Relaxed structures: GdAl2Si2

One point defect at a time was put into GdAl2Si2: Al vacancy; Si-on-Al antisite; Si vacancy. The perfect cell has 30 atoms. Its lattice was held, and the atoms relaxed.

GdAl2Si2 (P-3m1), spin-polarized, relaxed in PBEsol:
{"group": "P-3m1", "cell": {"a": 4.179, "c": 6.55}, "sites": [["Al", "2d", "1/3", "2/3", 0.3562], ["Gd", "1a", 0, 0, 0], ["Si", "2d", "1/3", "2/3", 0.742]]}

A neutral Al vacancy in GdAl2Si2 (P-3m1), 30-atom cell, spin-polarized, relaxed in PBEsol:
{"group": "P31m", "cell": {"a": 7.238, "c": 13.101}, "sites": [["Al", "1a", 0, 0, 0.6782], ["Al", "2b", "1/3", "2/3", 0.1725], ["Al", "2b", "1/3", "2/3", 0.6801], ["Al", "3c", 0, 0.666, 0.8226], ["Al", "3c", 0, 0.6762, 0.3173], ["Gd", "3c", 0, 0.3314, 0.0025], ["Gd", "3c", 0, 0.3337, 0.4997], ["Si", "1a", 0, 0, 0.3822], ["Si", "1a", 0, 0, 0.8713], ["Si", "2b", "1/3", "2/3", 0.3697], ["Si", "2b", "1/3", "2/3", 0.8734], ["Si", "3c", 0, 0.6662, 0.6295], ["Si", "3c", 0, 0.6745, 0.1281]]}

A neutral Si-on-Al antisite in GdAl2Si2 (P-3m1), 30-atom cell, spin-polarized, relaxed in PBEsol:
{"group": "P31m", "cell": {"a": 7.238, "c": 13.101}, "sites": [["Al", "1a", 0, 0, 0.6779], ["Al", "2b", "1/3", "2/3", 0.1792], ["Al", "2b", "1/3", "2/3", 0.6776], ["Al", "3c", 0, 0.6604, 0.3234], ["Al", "3c", 0, 0.6671, 0.8218], ["Gd", "3c", 0, 0.3295, 0.4978], ["Gd", "3c", 0, 0.3353, 0.002], ["Si", "1a", 0, 0, 0.1731], ["Si", "1a", 0, 0, 0.3597], ["Si", "1a", 0, 0, 0.8721], ["Si", "2b", "1/3", "2/3", 0.372], ["Si", "2b", "1/3", "2/3", 0.8711], ["Si", "3c", 0, 0.666, 0.6284], ["Si", "3c", 0, 0.6718, 0.1324]]}

A neutral Si vacancy in GdAl2Si2 (P-3m1), 30-atom cell, spin-polarized, relaxed in PBEsol:
{"group": "P31m", "cell": {"a": 7.238, "c": 13.101}, "sites": [["Al", "1a", 0, 0, 0.1919], ["Al", "1a", 0, 0, 0.6755], ["Al", "2b", "1/3", "2/3", 0.179], ["Al", "2b", "1/3", "2/3", 0.676], ["Al", "3c", 0, 0.6661, 0.82], ["Al", "3c", 0, 0.6894, 0.3298], ["Gd", "3c", 0, 0.3343, 0.9997], ["Gd", "3c", 0, 0.3395, 0.4969], ["Si", "1a", 0, 0, 0.8694], ["Si", "2b", "1/3", "2/3", 0.3683], ["Si", "2b", "1/3", "2/3", 0.8698], ["Si", "3c", 0, 0.6673, 0.6254], ["Si", "3c", 0, 0.6736, 0.1304]]}
